Orthorhombic FeCoPt2 from first principles

FeCoPt2 was modelled from FeCoNi2 (Pmm2; itself made from Ni3Fe by substitution) by replacing Ni by Pt.

We optimised the atoms and lattice with plane-wave PBEsol in VASP, keeping the symmetry. For comparison we relaxed it with the machine-learned potential PET-OMat-S.

Computing times, on virtual CPUs of a shared Intel Xeon server
Method | k-points | One run
PBEsol (VASP) | 11×11×6 | 2.3 min on 8 CPUs
PET-OMat-S | n/a | under 1 s on 1 CPU
One run is the wall time to compute the 8-atom cell from scratch, at fixed geometry with those k-points, plus any analysis of its bands, orbitals and charges, which differs between methods.

The density of states is a broadened average over interpolated bands, and can be 20% or more from the value at the Fermi level itself. The spins were started parallel, and another order may lie lower.

Property | Method and value
Formation energy (eV/atom) | PBEsol gives −0.144, PET-OMat-S gives −0.170
Spin moment per atom (μB) | PBEsol gives 1.33
Volume per atom (Å³) | PBEsol gives 13.16, PET-OMat-S gives 13.35
Bulk modulus (GPa) | PET-OMat-S gives 90
Density of states within 0.4 eV of E_F (states/eV per atom) | PBEsol gives 0.91

It has no band gap in PBEsol, and the states at the Fermi level are mainly Co d, Pt d and Fe d. The force field EAM disagrees on the bulk modulus, giving 221 GPa.

At 0 K, PET-OMat-S finds no imaginary vibration in a supercell of 32 atoms.

data_FeCoPt2
_symmetry_space_group_name_H-M 'Pmm2'
_symmetry_Int_Tables_number 25
_cell_length_a 3.757
_cell_length_b 3.768
_cell_length_c 7.438
_cell_angle_alpha 90
_cell_angle_beta 90
_cell_angle_gamma 90
loop_
_atom_site_label
_atom_site_fract_x
_atom_site_fract_y
_atom_site_fract_z
Fe1 0 0 0.0085
Fe2 0 0 0.4905
Co1 0 0.5 0.2406
Co2 0.5 0.5 0.007
Pt1 0.5 0 0.2394
Pt2 0.5 0 0.76
Pt3 0 0.5 0.7621
Pt4 0.5 0.5 0.4919